Relaxed structures: Mo2SeTe3

Biaxial strain was applied to a sheet of Mo2SeTe3 in its plane. Positive strain is tensile. Only the atoms relaxed in the strained cells.

A sheet of Mo2SeTe3, relaxed in PBE+D3(BJ) (GPAW):
12
Lattice="3.3884 0 0 0 6.2148 0 0 0 23.3813" pbc="T T F"
Se 1.694 0.712 6.486
Te 0 3.784 6.818
Mo 0 1.345 8.234
Mo 1.694 5.331 8.45
Te 1.694 2.91 9.758
Te 0 5.985 10.443
Te 0 2.813 12.817
Se 1.694 5.943 13.632
Mo 1.694 2.113 14.789
Mo 0 4.472 14.948
Te 0 0.629 16.435
Te 1.694 3.765 16.915

A sheet of Mo2SeTe3, relaxed in LDA (CP2K):
12
Lattice="3.3983 0 0 0 6.1748 0 0 0 23.3813" pbc="T T F"
Se 1.699 0.713 6.416
Te 0 3.766 6.735
Mo 0 1.326 8.143
Mo 1.699 5.307 8.363
Te 1.699 2.884 9.677
Te 0 5.934 10.355
Te 0 2.785 12.896
Se 1.699 5.897 13.736
Mo 1.699 2.115 14.868
Mo 0 4.434 15.036
Te 0 0.635 16.5
Te 1.699 3.752 17.001

A sheet of Mo2SeTe3, +0.75% biaxial strain in its plane, relaxed in PBE+D3(BJ) (GPAW):
12
Lattice="3.4149 0 0 0 6.2612 0 0 0 23.3813" pbc="T T F"
Se 1.707 0.727 6.531
Te 0 3.822 6.871
Mo 0 1.36 8.272
Mo 1.707 5.382 8.487
Te 1.707 2.939 9.774
Te 0 6.036 10.47
Te 0 2.826 12.792
Se 1.707 5.979 13.612
Mo 1.707 2.119 14.753
Mo 0 4.499 14.909
Te 0 0.627 16.386
Te 1.707 3.785 16.868

A sheet of Mo2SeTe3, +0.75% biaxial strain in its plane, relaxed in LDA (CP2K):
12
Lattice="3.4238 0 0 0 6.2211 0 0 0 23.3813" pbc="T T F"
Se 1.712 0.727 6.475
Te 0 3.806 6.801
Mo 0 1.342 8.195
Mo 1.712 5.359 8.415
Te 1.712 2.913 9.703
Te 0 5.987 10.397
Te 0 2.796 12.858
Se 1.712 5.931 13.703
Mo 1.712 2.119 14.818
Mo 0 4.462 14.983
Te 0 0.632 16.438
Te 1.712 3.77 16.937

A sheet of Mo2SeTe3, +1.5% biaxial strain in its plane, relaxed in PBE+D3(BJ) (GPAW):
12
Lattice="3.4403 0 0 0 6.3078 0 0 0 23.3813" pbc="T T F"
Se 1.72 0.736 6.566
Te 0 3.855 6.912
Mo 0 1.371 8.298
Mo 1.72 5.429 8.513
Te 1.72 2.963 9.783
Te 0 6.082 10.487
Te 0 2.843 12.777
Se 1.72 6.019 13.6
Mo 1.72 2.131 14.727
Mo 0 4.531 14.883
Te 0 0.629 16.348
Te 1.72 3.81 16.832

A sheet of Mo2SeTe3, +1.5% biaxial strain in its plane, relaxed in LDA (CP2K):
12
Lattice="3.4493 0 0 0 6.2675 0 0 0 23.3813" pbc="T T F"
Se 1.725 0.733 6.523
Te 0 3.839 6.854
Mo 0 1.351 8.234
Mo 1.725 5.402 8.454
Te 1.725 2.934 9.722
Te 0 6.031 10.426
Te 0 2.816 12.833
Se 1.725 5.973 13.679
Mo 1.725 2.13 14.781
Mo 0 4.497 14.943
Te 0 0.637 16.389
Te 1.725 3.796 16.887

A sheet of Mo2SeTe3, +3% biaxial strain in its plane, relaxed in PBE+D3(BJ) (GPAW):
12
Lattice="3.4912 0 0 0 6.401 0 0 0 23.3813" pbc="T T F"
Se 1.746 0.758 6.63
Te 0 3.924 6.985
Mo 0 1.395 8.347
Mo 1.746 5.521 8.558
Te 1.746 3.013 9.799
Te 0 6.174 10.512
Te 0 2.877 12.755
Se 1.746 6.098 13.578
Mo 1.746 2.151 14.683
Mo 0 4.596 14.834
Te 0 0.632 16.279
Te 1.746 3.857 16.764

A sheet of Mo2SeTe3, +3% biaxial strain in its plane, relaxed in LDA (CP2K):
12
Lattice="3.5003 0 0 0 6.3601 0 0 0 23.3813" pbc="T T F"
Se 1.75 0.756 6.599
Te 0 3.91 6.938
Mo 0 1.377 8.293
Mo 1.75 5.496 8.51
Te 1.75 2.985 9.747
Te 0 6.125 10.462
Te 0 2.848 12.802
Se 1.75 6.05 13.648
Mo 1.75 2.146 14.726
Mo 0 4.562 14.883
Te 0 0.639 16.31
Te 1.75 3.84 16.806
